Relaxed structures: LiNi2Si

The outermost plane of Li on both faces of a (110) film of LiNi2Si was replaced by Mg, Cu or Cd. The film has 20 atoms in its cell. They relaxed, at the in-plane lattice that an earlier step gave it.

A (110) film of LiNi2Si, about 10 Å thick, relaxed in PBEsol:
20
Lattice="3.8728 0 0 0 5.4769 0 0 0 20.744" pbc="T T F"
Li 1.936 2.738 5.865
Si 1.936 0 6.535
Ni 0 1.254 6.666
Ni 0 4.223 6.666
Ni 1.936 1.401 8.419
Si 0 2.738 8.404
Ni 1.936 4.076 8.419
Li 0 0 8.557
Si 1.936 0 10.372
Ni 0 1.404 10.372
Li 1.936 2.738 10.372
Ni 0 4.072 10.372
Li 0 0 12.187
Ni 1.936 1.401 12.325
Si 0 2.738 12.34
Ni 1.936 4.076 12.325
Ni 0 1.254 14.078
Ni 0 4.223 14.078
Si 1.936 0 14.209
Li 1.936 2.738 14.879

A (110) film of LiNi2Si, about 10 Å thick, relaxed in r2SCAN:
20
Lattice="3.8728 0 0 0 5.4769 0 0 0 20.744" pbc="T T F"
Li 1.936 2.738 5.818
Si 1.936 0 6.518
Ni 0 1.252 6.659
Ni 0 4.225 6.659
Ni 1.936 1.397 8.418
Si 0 2.738 8.394
Ni 1.936 4.08 8.418
Li 0 0 8.552
Si 1.936 0 10.372
Ni 0 1.403 10.372
Li 1.936 2.738 10.372
Ni 0 4.074 10.372
Li 0 0 12.193
Ni 1.936 1.397 12.326
Ni 1.936 4.08 12.326
Si 0 2.738 12.35
Ni 0 1.252 14.085
Ni 0 4.225 14.085
Si 1.936 0 14.226
Li 1.936 2.738 14.926

A (110) film of LiNi2Si, about 10 Å thick, with Mg for the outermost Li, relaxed in PBEsol:
20
Lattice="3.8728 0 0 0 5.4769 0 0 0 22.0142" pbc="T T F"
Mg 1.936 2.738 6.421
Si 1.936 0 7.162
Ni 0 1.275 7.257
Ni 0 4.202 7.257
Si 0 2.738 9.041
Ni 1.936 1.395 9.064
Ni 1.936 4.082 9.064
Li 0 0 9.164
Si 1.936 0 11.007
Ni 0 1.395 11.007
Li 1.936 2.738 11.007
Ni 0 4.082 11.007
Li 0 0 12.85
Ni 1.936 1.395 12.95
Si 0 2.738 12.973
Ni 1.936 4.082 12.95
Ni 0 1.275 14.757
Ni 0 4.202 14.757
Si 1.936 0 14.852
Mg 1.936 2.738 15.593

A (110) film of LiNi2Si, about 10 Å thick, with Mg for the outermost Li, relaxed in r2SCAN:
20
Lattice="3.8728 0 0 0 5.4769 0 0 0 22.0142" pbc="T T F"
Mg 1.936 2.738 6.415
Si 1.936 0 7.14
Ni 0 1.273 7.251
Ni 0 4.204 7.251
Si 0 2.738 9.032
Ni 1.936 1.391 9.06
Ni 1.936 4.086 9.06
Li 0 0 9.16
Si 1.936 0 11.007
Ni 0 1.395 11.007
Li 1.936 2.738 11.007
Ni 0 4.082 11.007
Li 0 0 12.855
Ni 1.936 1.391 12.954
Si 0 2.738 12.983
Ni 1.936 4.086 12.954
Ni 0 1.273 14.763
Ni 0 4.204 14.763
Si 1.936 0 14.874
Mg 1.936 2.738 15.599

A (110) film of LiNi2Si, about 10 Å thick, with Cu for the outermost Li, relaxed in PBEsol:
20
Lattice="3.8728 0 0 0 5.4769 0 0 0 22.0142" pbc="T T F"
Cu 1.936 2.738 6.994
Si 1.936 0 7.145
Ni 0 1.28 7.233
Ni 0 4.197 7.233
Si 0 2.738 9.037
Li 0 0 9.141
Ni 1.936 1.379 9.084
Ni 1.936 4.098 9.084
Si 1.936 0 11.007
Ni 0 1.398 11.007
Li 1.936 2.738 11.007
Ni 0 4.079 11.007
Li 0 0 12.873
Ni 1.936 1.379 12.931
Ni 1.936 4.098 12.931
Si 0 2.738 12.978
Ni 0 1.28 14.781
Ni 0 4.197 14.781
Si 1.936 0 14.87
Cu 1.936 2.738 15.02

A (110) film of LiNi2Si, about 10 Å thick, with Cu for the outermost Li, relaxed in r2SCAN:
20
Lattice="3.8728 0 0 0 5.4769 0 0 0 22.0142" pbc="T T F"
Cu 1.936 2.738 6.987
Si 1.936 0 7.129
Ni 0 1.276 7.227
Ni 0 4.201 7.227
Si 0 2.738 9.028
Li 0 0 9.137
Ni 1.936 1.378 9.078
Ni 1.936 4.099 9.078
Si 1.936 0 11.007
Ni 0 1.397 11.007
Li 1.936 2.738 11.007
Ni 0 4.08 11.007
Li 0 0 12.877
Ni 1.936 1.378 12.936
Ni 1.936 4.099 12.936
Si 0 2.738 12.986
Ni 0 1.276 14.787
Ni 0 4.201 14.787
Si 1.936 0 14.885
Cu 1.936 2.738 15.028

A (110) film of LiNi2Si, about 10 Å thick, with Cd for the outermost Li, relaxed in PBEsol:
20
Lattice="3.8728 0 0 0 5.4769 0 0 0 22.0142" pbc="T T F"
Cd 1.936 2.738 6.24
Si 1.936 0 7.185
Ni 0 1.299 7.219
Ni 0 4.178 7.219
Li 0 0 9.127
Ni 1.936 1.403 9.073
Si 0 2.738 9.054
Ni 1.936 4.074 9.073
Si 1.936 0 11.007
Ni 0 1.383 11.007
Li 1.936 2.738 11.007
Ni 0 4.094 11.007
Li 0 0 12.888
Ni 1.936 1.403 12.941
Ni 1.936 4.074 12.941
Si 0 2.738 12.96
Si 1.936 0 14.829
Ni 0 1.299 14.796
Ni 0 4.178 14.796
Cd 1.936 2.738 15.774

A (110) film of LiNi2Si, about 10 Å thick, with Cd for the outermost Li, relaxed in r2SCAN:
20
Lattice="3.8728 0 0 0 5.4769 0 0 0 22.0142" pbc="T T F"
Cd 1.936 2.738 6.171
Si 1.936 0 7.177
Ni 0 1.302 7.207
Ni 0 4.175 7.207
Si 0 2.738 9.045
Li 0 0 9.118
Ni 1.936 1.402 9.072
Ni 1.936 4.075 9.072
Si 1.936 0 11.007
Ni 0 1.382 11.007
Li 1.936 2.738 11.007
Ni 0 4.095 11.007
Li 0 0 12.897
Ni 1.936 1.402 12.942
Ni 1.936 4.075 12.942
Si 0 2.738 12.969
Si 1.936 0 14.837
Ni 0 1.302 14.807
Ni 0 4.175 14.807
Cd 1.936 2.738 15.843
